Relaxed structures: TaNbO4

In TaNbO4, every Nb atom was replaced by V or Mo. Each began in the structure of TaNbO4, and the atoms and the lattice relaxed within its symmetry.

TaNbO4 (P21/c), unstable to distortion according to a learned potential, relaxed in PBEsol (VASP):
{"group": "P2_1/c", "cell": {"a": 5.713, "b": 4.927, "c": 5.712, "beta": 119.43}, "sites": [["Nb", "2d", 0.5, 0, 0.5], ["O", "4e", 0.1413, 0.7137, 0.8518], ["O", "4e", 0.3523, 0.211, 0.1408], ["Ta", "2a", 0, 0, 0]]}

TaMoO4 (P21/c), relaxed in PBEsol (VASP):
{"group": "P2_1/c", "cell": {"a": 5.597, "b": 4.92, "c": 5.661, "beta": 119.69}, "sites": [["Mo", "2b", 0.5, 0, 0], ["O", "4e", 0.1418, 0.7135, 0.2868], ["O", "4e", 0.3591, 0.2144, 0.2158], ["Ta", "2a", 0, 0, 0]]}

TaVO4 (P21/c), held on the lattice of TaNbO4, spin-polarized, relaxed in PBEsol (VASP):
{"group": "P2_1/c", "cell": {"a": 5.713, "b": 4.927, "c": 5.712, "beta": 119.43}, "sites": [["O", "4e", 0.1451, 0.7023, 0.8477], ["O", "4e", 0.3483, 0.1976, 0.1504], ["Ta", "2a", 0, 0, 0], ["V", "2d", 0.5, 0, 0.5]]}
